Relaxed structures: TaMo3

In TaMo3, every Mo atom was replaced by Nb or W. Each began in the structure of TaMo3, and the atoms and the lattice relaxed within its symmetry.

TaW3 (Pm-3n), relaxed in PBEsol (VASP):
{"group": "Pm-3n", "cell": {"a": 5.088}, "sites": [["Ta", "2a", 0, 0, 0], ["W", "6c", 0, 0.5, 0.25]]}

TaNb3 (Pm-3n), held on the lattice of TaMo3, relaxed in PBEsol (VASP):
{"group": "Pm-3n", "cell": {"a": 5.059}, "sites": [["Nb", "6c", 0, 0.5, 0.25], ["Ta", "2a", 0, 0, 0]]}
